Relaxed structures: Ti2CN

One point defect at a time was put into Ti2CN: N-on-C antisite; N vacancy; H interstitial. The perfect cell has 28 atoms. Its lattice was held, and the atoms relaxed.

A neutral H interstitial in Ti2CN (R-3m), 28-atom cell, relaxed in PBE (VASP):
29
Lattice="3.0313 3.5003 4.9657 1.5157 -4.3753 4.9657 4.547 -0.8751 -4.9657" pbc="T T T"
Ti 4.552 -0.984 -1.269
H 3.92 0.508 -0.344
C 4.52 -2.652 0.012
C 2.97 -0.033 0.019
C 6.029 -0.02 0.016
C 7.548 2.606 0.012
Ti 4.524 -4.381 1.237
Ti 2.987 -1.783 1.244
Ti 6.04 -1.769 1.232
Ti 1.474 0.879 1.243
Ti 7.552 0.851 1.231
Ti 4.567 0.878 1.335
N 2.997 -3.516 2.493
N 6.03 -3.515 2.491
N 1.485 -0.899 2.484
N 4.512 -0.886 2.5
N 7.546 -0.899 2.495
N 2.997 1.738 2.499
N 6.039 1.723 2.503
Ti 1.484 -2.655 3.742
Ti 4.47 -2.56 3.699
Ti 7.543 -2.65 3.75
Ti 4.498 2.612 3.744
Ti 2.996 -0.003 3.759
Ti 6.038 -0.027 3.762
C 2.995 -1.763 4.975
C 6.028 -1.768 4.984
C 4.518 0.859 4.977
Ti 4.522 -0.893 6.21
